Hf2ZrV2O10 (R3m)

This crystal was built from Hf2ZrTi2O10 (R3m; itself made from HfO2 by substitution) by replacing Ti by V.

PBEsol: plane-wave DFT (VASP), gave the structure
PET-OMat-S: machine-learned potential, relaxed for itself

Computing times, on virtual CPUs of a shared server
Method | k-points | One run
PBEsol (VASP) | 8×8×8 | 3.8 min on 16 CPUs
PET-OMat-S | n/a | under 1 s on 1 CPU
One run is the wall time to compute the 15-atom cell from scratch, at fixed geometry with those k-points, plus any analysis of its bands, orbitals and charges, which differs between methods.

A machine-learned potential finds that this structure, once disturbed, distorts and gains at least 106 meV per atom. PBEsol often misses the gap of magnetic compounds like this one. Bulk Hf2ZrV2O10 was computed with parallel spins. At its relaxed geometry under PBEsol, one antiparallel start ends about 40 meV per magnetic atom higher, and no other order was tried.

Formation energy (eV/atom): PBEsol gives −2.989
Spin moment per atom (μB): PBEsol gives 0.13
Volume per atom (Å³): PBEsol gives 9.87, PET-OMat-S gives 10.32
Bulk modulus (GPa): PET-OMat-S gives 246

It has no band gap in PBEsol. In Quantum ESPRESSO, PBEsol converged to another spin state. mBJ in the program VASP has no result, as it failed a test of convergence.

At 0 K, PET-OMat-S finds it unstable, with imaginary vibration in a supercell of 60 atoms (down to 171i cm⁻¹).

The crystal is trigonal (R3m). Its primitive cell in POSCAR format:
Hf2ZrV2O10
1.0
3.4863 0 0
-1.7432 -3.0192 0
0 2.0128 -14.0612
O V Zr Hf
10 2 1 2
Direct
0.0494 0.0988 0.1482
0.3512 0.7024 0.0535
0.4449 0.8898 0.3346
0.7439 0.4877 0.2316
0.8482 0.6964 0.5446
0.1472 0.2944 0.4417
0.2521 0.5041 0.7562
0.5508 0.1015 0.6523
0.6569 0.3137 0.9706
0.9556 0.9113 0.8669
0.004 0.0081 0.0121
0.3965 0.793 0.1895
0.604 0.2081 0.8121
0.7958 0.5917 0.3875
0.1995 0.399 0.5985